Crystal record: PbMgZn2Te4 (P3m1)

PbMgZn2Te4 was derived from PbCdZn2Se4 (P3m1; itself made from CdSe by substitution) by replacing Cd by Be, then replacing Se by Te, then replacing Be by Mg.

VASP relaxed the cell in HSE06, with PBE PAW potentials (Mg, Zn, Te_GW, Pb_d), a 450 eV cutoff, Gaussian smearing of 0.02 eV, 25% exact exchange screened at 0.2 1/Å, and energies, forces and stresses corrected to twice the k-points along each axis by r2SCAN's change. A copy was also relaxed with r2SCAN (VASP) and the machine-learned potential PET-MAD-S 1.6.

Computing times, on virtual CPUs of a shared Intel Xeon server
Method | k-points | One run
HSE06 (VASP) | 3×3×1 | not given
r2SCAN (VASP) | 7×7×2 | not given
r2SCAN+D3(BJ) (GPAW) | 7×7×2 | 14 min on 4 CPUs
HSE12 (VASP) | 4×4×1 | not given
PET-MAD-S 1.6 | n/a | under 1 s on 1 CPU
One run is the wall time to compute the 8-atom cell from scratch, at fixed geometry with those k-points, plus any analysis of its bands, orbitals and charges, which differs between methods. Semilocal runs correct the energies, forces and stresses of HSE06 (VASP) and HSE12 (VASP) for a coarse k-mesh, and a single run's time leaves them out.

A machine-learned potential finds that this structure, once disturbed, distorts and gains at least 32 meV per atom. Spin-orbit coupling is left out of the properties listed below, though the crystal holds Pb and Te. Optical values are for the mean permittivity over polarisations, from direct transitions, broadened by 0.1 eV or more, and lack excitons, local fields and phonons. They have a k-mesh of their own (10×10×4), which can leave them a few per cent off. For HSE06 they come from its own bands, often on a coarser mesh. In tests on transparent crystals, the index at 589 nm was typically 11% too high in PBEsol and 6% too high in r2SCAN, and 3 or 4% off with the hybrid HSE06. The HSE06 k-mesh is coarse, which can put its gap about 0.1 eV off.

The crystal is trigonal (P3m1). Its primitive cell in fractional coordinates:
a, b, c = 4.449, 4.449, 15.89 Å; α, β, γ = 90°, 90°, 120°
Zn 0 0 0.2758
Zn 0.6667 0.3333 0.4966
Te 0 0 0.4465
Te 0.6667 0.3333 0.2232
Te 0 0 0.906
Te 0.6667 0.3333 0.6677
Mg 0 0 0.7268
Pb 0.6667 0.3333 0.0091

Method | Band gap (eV) | Formation energy (eV/atom) | Volume per atom (Å³) | Reflectance at 589 nm (%)
HSE06 | 1.64 | −0.591 | 34.05 | 28.3
r2SCAN | 1.28 | −0.577 | 33.81 | 26.3
PET-MAD-S 1.6 | n/a | −0.600 | 33.75 | n/a

In HSE06 the gap is indirect. LDA in the program GPAW disagrees on the formation energy, giving −0.382 eV/atom. PBEsol in the program VASP disagrees on the formation energy, giving −0.393 eV/atom.

At 0 K, PBEsol in the program VASP finds a vibration that is very soft or unstable.